Cubic TaTiRh6 from first principles

This crystal was derived from TiRh3 (Pm-3m) by replacing 50% of the Ti by Ta in an ordered pattern.

PBEsol: plane-wave DFT (VASP), gave the structure
PET-OMAD-S: machine-learned potential, relaxed for itself

Computing times, on virtual CPUs of a shared Intel Xeon server
Method | k-points | One run
PBEsol (VASP) | 10×10×10 | 2.1 min on 1 CPU
rSCAN (VASP) | 10×10×10 | 3.5 min on 2 CPUs
PET-OMAD-S | n/a | under 1 s on 1 CPU
One run is the wall time to compute the 8-atom cell from scratch, at fixed geometry with those k-points, plus any analysis of its bands, orbitals and charges, which differs between methods.

The thermal expansion is from quasi-harmonic theory to first order, for the perfect crystal. Against 85 measured crystals, PBEsol's mean coefficient was typically 8% off in insulators and 12% in metals, mostly too low, and one time in ten a quarter off or more. The phonons were computed in supercells, with k-meshes of their own and a smearing of 0.3 eV. The learned potential's expansion is only a rough guide: typically 10% off PBEsol's, and at times a third or more. A metal's electrons add a small part, which the learned potential leaves out. The heat capacity is that of harmonic phonons and any free electrons at the static lattice, with the work of expansion. Against 97 measured crystals, PBEsol's heat capacity was typically 1.5% off, and one time in ten 5% or more.

Property | PBEsol | PET-OMAD-S
Formation energy (eV/atom) | −0.633 | −0.642
Volume per atom (Å³) | 13.98 | 13.94
Mean linear thermal expansion coefficient at 300 K (10⁻⁶/K) | 7.54 | 8.37
Heat capacity at constant pressure at 300 K (J/(K·mol of atoms)) | 24.3 | 23.9

It has no band gap in PBEsol, and the states at the Fermi level are mainly Rh d.

At 0 K, PBEsol finds no imaginary vibration at the zone centre. Its PBEsol energy of mixing from TiRh3 and TaRh3 in the Pm-3m structure is −4 meV/atom.

data_TaTiRh6
_symmetry_space_group_name_H-M 'Fm-3m'
_symmetry_Int_Tables_number 225
_cell_length_a 7.648
_cell_length_b 7.648
_cell_length_c 7.648
_cell_angle_alpha 90
_cell_angle_beta 90
_cell_angle_gamma 90
loop_
_atom_site_label
_atom_site_fract_x
_atom_site_fract_y
_atom_site_fract_z
Ta1 0 0 0
Ti1 0 0 0.5
Rh1 0 0.25 0.25